Tetragonal Au7CuAl2 from first principles

The starting structure is a calculated one from the Alexandria database (agm005870132).

How was it computed?
We optimised the atoms and lattice with plane-wave r2SCAN in our DFT code, keeping the symmetry. For comparison we relaxed it with PBEsol (our DFT code) and the machine-learned potential PET-OMAD-S.

Computing times, on virtual CPUs of a shared AMD EPYC server
Method | k-points | One run
r2SCAN (our DFT code) | 8×8×8 | 1.7 min on 1 CPU
r2SCAN (VASP) | 8×8×8 | not given
PBEsol (our DFT code) | 8×8×8 | 57 s on 1 CPU
HSE06 (our DFT code) | 8×8×8 | 47 s on 16 CPUs
PET-OMAD-S | n/a | under 1 s on 1 CPU
One run is the wall time to compute the 10-atom cell from scratch, at fixed geometry with those k-points, plus any analysis of its bands, orbitals and charges, which differs between methods.

The density of states is a broadened average over interpolated bands, and can be 20% or more from the value at the Fermi level itself.

What does the calculation predict?
Property | r2SCAN | PBEsol | PET-OMAD-S
Formation energy (eV/atom) | −0.186 | −0.177 | −0.173
Volume per atom (Å³) | 17.50 | 17.13 | 17.10
Bulk modulus (GPa) | n/a | n/a | 130
Density of states at E_F (states/eV per atom) | 0.28 | 0.30 | n/a
Highest phonon at Γ (cm⁻¹) | n/a | 317 | 323

It has no band gap in r2SCAN. It has none in HSE06 either. The force field EAM has no result, as it relaxes the parent to another structure.

What is known of its stability?
At 0 K, PET-OMAD-S finds it unstable, with imaginary vibration in a supercell of 40 atoms (down to 38i cm⁻¹).

Where are the atoms?
The crystal is tetragonal (I4/mmm). Its primitive cell in POSCAR format:
Au7CuAl2
1.0
4.1791 0 0
0 4.1791 0
-2.0895 -2.0895 10.0185
Al Cu Au
2 1 7
Direct
0.3278 0.3278 0.6556
0.6722 0.6722 0.3444
0 0 0
0.5 0.5 0
0.25 0.75 0.5
0.75 0.25 0.5
0.0957 0.5957 0.1914
0.9043 0.4043 0.8086
0.5957 0.0957 0.1914
0.4043 0.9043 0.8086